Ag2CuNi (Cmmm)

This crystal was built from AgCu (Cmmm; itself made from Ag by substitution) by making a 1 + 1 superlattice of Cu and Ni (001) planes ({100} on the underlying tetragonal axes).

Method
Structure relaxed by PBEsol in the program VASP. Also run on that structure: the hybrid HSE06 (VASP) and r2SCAN (VASP). Relaxed separately: the machine-learned potential PET-OMat-S.

Computing times, on virtual CPUs of a shared AMD EPYC server
Method | k-points | One run
PBEsol (VASP) | 13×7×7 | 2.2 min on 4 CPUs
r2SCAN (VASP) | 13×7×7 | 10 min on 4 CPUs
HSE06 (VASP) | 12×6×6 | 2 h on 16 CPUs
PET-OMat-S | n/a | under 1 s on 1 CPU
One run is the wall time to compute the 8-atom cell from scratch, at fixed geometry with those k-points, plus any analysis of its bands, orbitals and charges, which differs between methods. HSE06 (VASP) takes its exact exchange from every second k-point along each axis.

The properties listed below are for a state with no moment on Ni. HSE06 tends to make a metal's bands too wide and its moments too large, so a GGA is often nearer to measurement. The density of states is a broadened average over interpolated bands, and can be 20% or more from the value at the Fermi level itself.

Structure
The crystal is orthorhombic (Cmmm). Its primitive cell in extended XYZ format, in Å:
8
Lattice="0 0 -2.765 2.0921 -5.2525 0 -7.5653 0.0296 0" pbc="T T T"
Ni -3.927 -4.607 0
Ni -1.546 -0.616 0
Cu 0.442 -1.109 -1.383
Cu 1.65 -4.143 -1.383
Ag -3.783 0.015 -1.383
Ag -5.115 -2.037 0
Ag -2.737 -2.611 -1.383
Ag -0.358 -3.186 0

Properties
Formation energy (eV/atom): PBEsol gives 0.126, PET-OMat-S gives 0.125
Volume per atom (Å³): PBEsol gives 13.71, PET-OMat-S gives 14.44
Bulk modulus (GPa): PET-OMat-S gives 121
Density of states within 0.4 eV of E_F (states/eV per atom): PBEsol gives 0.68, HSE06 gives 0.27, r2SCAN gives 0.62

It has no band gap in PBEsol. It has none in HSE06 either.

Stability
At 0 K, PET-OMat-S finds no imaginary vibration in a supercell of 64 atoms. In PBEsol it is unstable against its elements.